Relaxed structures: AlAs

Biaxial strain was applied to AlAs in the (001) plane. Positive strain is tensile. The atoms and the rest of the lattice relaxed, so that the only stress is the imposed one.

AlAs (F-43m), -1.5% biaxial strain in the (001) plane, relaxed in PBE (VASP):
{"group": "I-4m2", "cell": {"a": 3.993, "c": 5.812}, "sites": [["Al", "2a", 0, 0, 0], ["As", "2d", 0, 0.5, 0.75]]}

AlAs (F-43m), -3% biaxial strain in the (001) plane, relaxed in PBE (VASP):
{"group": "I-4m2", "cell": {"a": 3.932, "c": 5.89}, "sites": [["Al", "2a", 0, 0, 0], ["As", "2d", 0, 0.5, 0.75]]}

AlAs (F-43m), -4.5% biaxial strain in the (001) plane, relaxed in PBE (VASP):
{"group": "I-4m2", "cell": {"a": 3.871, "c": 5.967}, "sites": [["Al", "2a", 0, 0, 0], ["As", "2d", 0, 0.5, 0.75]]}

AlAs (F-43m), -4.5% biaxial strain in the (001) plane, other dimensions held, relaxed in PBE (VASP):
{"group": "I-4m2", "cell": {"a": 3.871, "c": 5.732}, "sites": [["Al", "2a", 0, 0, 0], ["As", "2d", 0, 0.5, 0.75]]}
